CoSr2I6 (C2/m)

CoSr2I6 was modelled from MgPb2I6 (C2/m) by replacing Mg by Co, then replacing Pb by Sr.

How was it computed?
The geometry is from r2SCAN+rVV10 (our DFT code, 500 eV cutoff) under symmetry constraints. Single-point runs followed with the hybrid HSE06 (our DFT code).

Computing times, on virtual CPUs of a shared AMD EPYC server
Method | k-points | One run
r2SCAN+rVV10 (our DFT code) | 5×5×2 | 74 s on 2 CPUs
r2SCAN (our DFT code) | 5×5×2 | 87 s on 1 CPU
SCAN+rVV10 (VASP) | 5×5×2 | not given
HSE06 (our DFT code) | 3×3×1 | 63 s on 2 CPUs
M08-SO (VASP) | 3×3×1 | not given
PBEsol+DMFT (w2dynamics) | 8×8×4 | not given
One run is the wall time to compute the 9-atom cell from scratch, at fixed geometry with those k-points, plus any analysis of its bands, orbitals and charges, which differs between methods. DMFT's k-points and times are for primitive cells, which can have fewer atoms, and one run covers its bands and all the iterations of its loop.

An atom moved by 1.1 Å as the cell relaxed, so its bonds may not be those that it was built with. The cell's proportions changed by 26% as it relaxed. Spin-orbit coupling is left out of the properties listed below, though the crystal holds I. The formation energy's elemental references include the I2 molecule. Bulk CoSr2I6 was computed with parallel spins. At its relaxed geometry under rVV10, the lower of two antiparallel starts ends within 15 meV per magnetic atom, so the true order is left open.

Where are the atoms?
The crystal is monoclinic (C2/m). Its primitive cell in POSCAR format:
CoSr2I6
1.0
-4.4381 0 0
2.219 1.0058 -6.9244
0 -10.3016 -1.0187
Co I Sr
1 6 2
Direct
0 0 0
0.9361 0.8723 0.7565
0.0639 0.1277 0.2435
0.6377 0.2755 0.5595
0.3623 0.7245 0.4405
0.6368 0.2736 0.9479
0.3632 0.7264 0.0521
0.7442 0.4883 0.2707
0.2558 0.5117 0.7293

What does the calculation predict?
Method | Band gap (eV) | Formation energy (eV/atom) | Spin moment per atom (μB) | Volume per atom (Å³)
r2SCAN+rVV10 | 0.66 | −1.597 | 0.33 | 35.68
HSE06 | 2.12 | n/a | 0.33 | n/a

In r2SCAN+rVV10 the valence edge is mainly I p; the conduction edge is mainly Co d. M08-SO typically makes a semiconductor's gap 1.7 eV too wide. The hybrid M08-SO in the program VASP disagrees on the band gap, giving 4.71 eV. Local-orbital LDA in the program GPAW disagrees on the band gap, giving 0.00 eV. Dynamical mean-field theory (PBEsol+DMFT in w2dynamics; U = 8.1 eV and J = 0.88 eV on Co d; a static U of 3 eV on I p) describes the paramagnet at 600 K. Such results depend on U and J, and a gap is typically 0.6 eV off. The paramagnet is an insulator, whose states are 11% Co d just below the gap and 8% just above. It has a gap of about 3.9 eV and unscreened d moments of up to 3.0 μB.

What is known of its stability?
At 0 K, r2SCAN+rVV10 finds it unstable, with imaginary vibration at the zone centre (down to 67i cm⁻¹), though rVV10 in our DFT code finds no imaginary vibration at the zone centre.